Relaxed structures: MgCdZn2O4

The Mg and Cd atoms of MgCdZn2O4 were arranged in different patterns on the sites that they share. All patterns used one cell of 24 atoms with 6 of these sites, and the atoms and the lattice relaxed.

MgCdZn2O4 (P1), relaxed in PBE (VASP):
24
Lattice="-3.4155 -1.6879 -5.195 2.7265 3.3757 -5.1687 6.1407 -5.062 0.0267" pbc="T T T"
O 4.115 -3.374 -8.854
O 0.633 0 -8.393
Zn 0.778 -1.688 -7.31
Zn 0.779 1.687 -7.31
Mg 3.557 -3.374 -6.915
Mg 3.557 0.001 -6.915
O 2.587 -5.062 -6.332
O 2.587 -1.687 -6.332
O 2.588 1.689 -6.332
O 5.345 -3.374 -6.095
O -0.796 -1.687 -6.121
O 5.345 0.001 -6.095
Cd -0.523 -3.375 -4.775
Cd -0.523 0 -4.775
Cd 5.618 -1.686 -4.749
Zn 2.337 -5.062 -4.287
Zn 2.337 -1.687 -4.288
Zn 2.338 1.688 -4.288
O 1.389 -3.375 -3.685
O 1.389 0.001 -3.686
O 4.047 -5.063 -3.198
O 4.048 -1.688 -3.198
Zn 4.193 -3.375 -2.115
Mg 0.831 0 -1.747

MgCdZn2O4 (P1), P1 order with 73% unlike pairs, relaxed in PBE (VASP):
24
Lattice="-3.4008 -1.7041 -5.1666 2.7436 3.3837 -5.1514 6.1232 -5.0621 0.0049" pbc="T T T"
O 4.148 -3.372 -8.811
O 0.792 -0.018 -8.462
Zn 0.73 -1.719 -7.307
Zn 0.772 1.692 -7.334
Mg 3.583 -3.408 -6.894
Cd 3.57 0.009 -6.906
O 2.642 -5.087 -6.347
O 2.506 -1.833 -6.301
O 2.504 1.856 -6.264
O 5.371 -3.41 -6.074
O -0.752 -1.827 -5.967
O 5.534 0.143 -5.897
Mg -0.541 -3.374 -4.76
Cd 5.629 -1.703 -4.738
Cd -0.507 -0.038 -4.719
Zn 2.291 -5.061 -4.334
Zn 2.3 -1.717 -4.293
Zn 2.373 1.718 -4.246
O 1.254 -3.385 -3.923
O 1.436 0.015 -3.649
O 3.985 -5.03 -3.21
O 4.009 -1.707 -3.228
Zn 4.225 -3.363 -2.1
Mg 0.892 0.013 -1.708

MgCdZn2O4 (P1), P1 order with 60% unlike pairs, relaxed in PBE (VASP):
24
Lattice="-3.3797 -1.6781 -5.1395 2.7503 3.387 -5.1578 6.1507 -5.0903 -0.0038" pbc="T T T"
O 4.015 -3.375 -8.861
O 0.63 0.043 -8.297
Zn 0.798 -1.735 -7.32
Zn 0.75 1.764 -7.235
Mg 3.625 -3.383 -6.883
Cd 3.641 0.013 -6.821
O 2.694 -5.083 -6.349
O 2.533 -1.823 -6.293
O 2.528 1.848 -6.24
O -0.751 -1.729 -6.095
O 5.384 -3.224 -5.959
O 5.646 -0.133 -5.883
Cd -0.52 0.019 -4.799
Cd -0.515 -3.361 -4.67
Mg 5.665 -1.713 -4.724
Zn 2.329 -5.135 -4.338
Zn 2.409 -1.69 -4.287
Zn 2.284 1.739 -4.226
O 1.504 -3.391 -3.785
O 1.411 -0.021 -3.703
O 4.209 -1.715 -3.342
O 4.051 -5.091 -3.246
Zn 4.252 -3.39 -2.166
Mg 0.845 0.01 -1.773

MgCdZn2O4 (P1), P1 order with 47% unlike pairs, relaxed in PBE (VASP):
24
Lattice="-3.3698 -1.6846 -5.1277 2.7775 3.3854 -5.1644 6.1527 -5.0765 -0.0275" pbc="T T T"
O 4.068 -3.359 -8.84
O 0.638 0.019 -8.35
Zn 0.857 -1.717 -7.305
Zn 0.714 1.735 -7.263
Mg 3.694 -3.371 -6.86
Cd 3.678 0.01 -6.824
O 2.601 -4.926 -6.296
O 2.601 -1.828 -6.325
O 2.441 1.719 -6.22
O 5.439 -3.359 -5.867
O -0.556 -1.567 -5.92
O 5.686 -0.162 -5.906
Mg -0.517 0.033 -4.776
Cd -0.483 -3.373 -4.678
Mg 5.69 -1.736 -4.723
Zn 2.365 -5.113 -4.307
Zn 2.395 -1.675 -4.342
Zn 2.265 1.718 -4.235
O 1.302 -0.026 -3.951
O 1.535 -3.376 -3.761
O 4.202 -5.102 -3.359
O 4.187 -1.679 -3.367
Zn 4.23 -3.381 -2.222
Cd 0.855 0.014 -1.799
